Relaxed structures: BaY2S3

The amount of Br in BaY2S3 was varied, by putting it in place of one S atom (next to 3 Ba and 3 Y) in cells of 24 and 12 atoms. In each cell the atoms and the lattice relaxed.

BaY2S3 (P-3m1), relaxed in r2SCAN+D3(BJ) (our DFT code):
{"group": "P-3m1", "cell": {"a": 4.01, "c": 10.27}, "sites": [["Ba", "1a", 0, 0, 0], ["S", "1b", 0, 0, 0.5], ["S", "2d", "1/3", "2/3", 0.2019], ["Y", "2d", "1/3", "2/3", 0.6503]]}

BaY2S3 (P-3m1), relaxed in optB88-vdW (CP2K):
{"group": "P-3m1", "cell": {"a": 4.04, "c": 10.339}, "sites": [["Ba", "1a", 0, 0, 0], ["S", "1b", 0, 0, 0.5], ["S", "2d", "1/3", "2/3", 0.2047], ["Y", "2d", "1/3", "2/3", 0.6494]]}

Br substituting for S (next to 3 Ba and 3 Y) in BaY2S3 (P-3m1), 8.33% Br, relaxed in r2SCAN (our DFT code):
{"group": "P3m1", "cell": {"a": 8.098, "c": 10.352}, "sites": [["Ba", "1c", "2/3", "1/3", 0.9999], ["Ba", "3d", 0.1702, 0.3405, 0.0073], ["Br", "1a", 0, 0, 0.7921], ["S", "1b", "1/3", "2/3", 0.2083], ["S", "1c", "2/3", "1/3", 0.4886], ["S", "3d", 0.002, 0.501, 0.7999], ["S", "3d", 0.1657, 0.3314, 0.5023], ["S", "3d", 0.3308, 0.1654, 0.2015], ["Y", "1a", 0, 0, 0.3499], ["Y", "1b", "1/3", "2/3", 0.6521], ["Y", "3d", 0.3644, 0.1822, 0.6415], ["Y", "3d", 0.5041, 0.0082, 0.3505]]}

Br substituting for S (next to 3 Ba and 3 Y) in BaY2S3 (P-3m1), 8.33% Br, relaxed in PBEsol (our DFT code):
{"group": "P3m1", "cell": {"a": 7.988, "c": 10.205}, "sites": [["Ba", "1c", "2/3", "1/3", 0.0001], ["Ba", "3d", 0.1701, 0.3401, 0.0071], ["Br", "1a", 0, 0, 0.7933], ["S", "1b", "1/3", "2/3", 0.2061], ["S", "1c", "2/3", "1/3", 0.4889], ["S", "3d", 0.0014, 0.5007, 0.8006], ["S", "3d", 0.1658, 0.3316, 0.5023], ["S", "3d", 0.3313, 0.1657, 0.2009], ["Y", "1a", 0, 0, 0.3501], ["Y", "1b", "1/3", "2/3", 0.652], ["Y", "3d", 0.3612, 0.1806, 0.6423], ["Y", "3d", 0.5027, 0.0054, 0.3499]]}

Br substituting for S (next to 3 Ba and 3 Y) in BaY2S3 (P-3m1), 8.33% Br, relaxed in r2SCAN+D3(BJ) (our DFT code):
{"group": "P3m1", "cell": {"a": 8.053, "c": 10.304}, "sites": [["Ba", "1c", "2/3", "1/3", 0.9998], ["Ba", "3d", 0.1701, 0.3403, 0.007], ["Br", "1a", 0, 0, 0.7924], ["S", "1b", "1/3", "2/3", 0.2077], ["S", "1c", "2/3", "1/3", 0.4888], ["S", "3d", 0.002, 0.501, 0.8002], ["S", "3d", 0.1657, 0.3314, 0.5023], ["S", "3d", 0.331, 0.1655, 0.2013], ["Y", "1a", 0, 0, 0.3499], ["Y", "1b", "1/3", "2/3", 0.652], ["Y", "3d", 0.3634, 0.1817, 0.6418], ["Y", "3d", 0.5036, 0.0073, 0.3505]]}

Br substituting for S (next to 3 Ba and 3 Y) in BaY2S3 (P-3m1), 8.33% Br, relaxed in HSE06 (our DFT code):
{"group": "P3m1", "cell": {"a": 8.075, "c": 10.302}, "sites": [["Ba", "1c", "2/3", "1/3", 0.9995], ["Ba", "3d", 0.1703, 0.3406, 0.0074], ["Br", "1a", 0, 0, 0.7916], ["S", "1b", "1/3", "2/3", 0.2086], ["S", "1c", "2/3", "1/3", 0.4882], ["S", "3d", 0.0026, 0.5013, 0.8004], ["S", "3d", 0.1656, 0.3312, 0.5025], ["S", "3d", 0.3303, 0.1652, 0.2009], ["Y", "1a", 0, 0, 0.3502], ["Y", "1b", "1/3", "2/3", 0.6519], ["Y", "3d", 0.3661, 0.1831, 0.6411], ["Y", "3d", 0.505, 0.0099, 0.3509]]}

Br substituting for S (next to 3 Ba and 3 Y) in BaY2S3 (P-3m1), 8.33% Br, relaxed in optB88-vdW (CP2K):
{"group": "P3m1", "cell": {"a": 8.103, "c": 10.419}, "sites": [["Ba", "1c", "2/3", "1/3", 0.0002], ["Ba", "3d", 0.17, 0.3401, 0.0077], ["Br", "1a", 0, 0, 0.7881], ["S", "1b", "1/3", "2/3", 0.2109], ["S", "1c", "2/3", "1/3", 0.4875], ["S", "3d", 0.0019, 0.501, 0.7972], ["S", "3d", 0.1656, 0.3312, 0.5026], ["S", "3d", 0.3311, 0.1655, 0.2048], ["Y", "1a", 0, 0, 0.3511], ["Y", "1b", "1/3", "2/3", 0.6513], ["Y", "3d", 0.365, 0.1825, 0.6403], ["Y", "3d", 0.5034, 0.0067, 0.3512]]}

Br substituting for S (next to 3 Ba and 3 Y) in BaY2S3 (P-3m1), 16.7% Br, relaxed in r2SCAN (our DFT code):
12
Lattice="2.0144 -3.4891 0 2.0144 3.4891 0 0 0 21.275" pbc="T T T"
S 2.014 1.163 2.042
Y 2.014 -1.163 3.617
S 0 0 5.099
Y 2.014 1.163 6.46
Br 2.014 -1.163 8.45
Ba 0 0 11.015
S 2.014 1.163 13.014
Y 2.014 -1.163 14.484
S 0 0 16.079
Y 2.014 1.163 17.658
S 2.014 -1.163 19.154
Ba 0 0 21.216

Br substituting for S (next to 3 Ba and 3 Y) in BaY2S3 (P-3m1), 16.7% Br, relaxed in PBEsol (our DFT code):
12
Lattice="1.9862 -3.4402 0 1.9862 3.4402 0 0 0 20.9368" pbc="T T T"
S 1.986 1.147 2.009
Y 1.986 -1.147 3.56
S 0 0 5.037
Y 1.986 1.147 6.405
Br 1.986 -1.147 8.332
Ba 0 0 10.82
S 1.986 1.147 12.772
Y 1.986 -1.147 14.244
S 0 0 15.81
Y 1.986 1.147 17.364
S 1.986 -1.147 18.855
Ba 0 0 20.881

Br substituting for S (next to 3 Ba and 3 Y) in BaY2S3 (P-3m1), 16.7% Br, relaxed in r2SCAN+D3(BJ) (our DFT code):
12
Lattice="2.0032 -3.4696 0 2.0032 3.4696 0 0 0 21.1392" pbc="T T T"
S 2.003 1.157 2.032
Y 2.003 -1.157 3.6
S 0 0 5.079
Y 2.003 1.157 6.444
Br 2.003 -1.157 8.409
Ba 0 0 10.925
S 2.003 1.157 12.911
Y 2.003 -1.157 14.383
S 0 0 15.968
Y 2.003 1.157 17.538
S 2.003 -1.157 19.033
Ba 0 0 21.082

Br substituting for S (next to 3 Ba and 3 Y) in BaY2S3 (P-3m1), 16.7% Br, relaxed in HSE06 (our DFT code):
12
Lattice="2.0067 -3.4757 0 2.0067 3.4757 0 0 0 21.2675" pbc="T T T"
S 2.007 1.159 2.026
Y 2.007 -1.159 3.605
S 0 0 5.074
Y 2.007 1.159 6.428
Br 2.007 -1.159 8.426
Ba 0 0 11.039
S 2.007 1.159 13.034
Y 2.007 -1.159 14.495
S 0 0 16.09
Y 2.007 1.159 17.665
S 2.007 -1.159 19.156
Ba 0 0 21.201

Br substituting for S (next to 3 Ba and 3 Y) in BaY2S3 (P-3m1), 16.7% Br, relaxed in optB88-vdW (CP2K):
12
Lattice="2.0126 -3.4859 0 2.0126 3.4859 0 0 0 21.5927" pbc="T T T"
S 2.013 1.162 2.073
Y 2.013 -1.162 3.636
S 0 0 5.127
Y 2.013 1.162 6.496
Br 2.013 -1.162 8.495
Ba 0 0 11.203
S 2.013 1.162 13.301
Y 2.013 -1.162 14.768
S 0 0 16.358
Y 2.013 1.162 17.938
S 2.013 -1.162 19.428
Ba 0 0 21.53
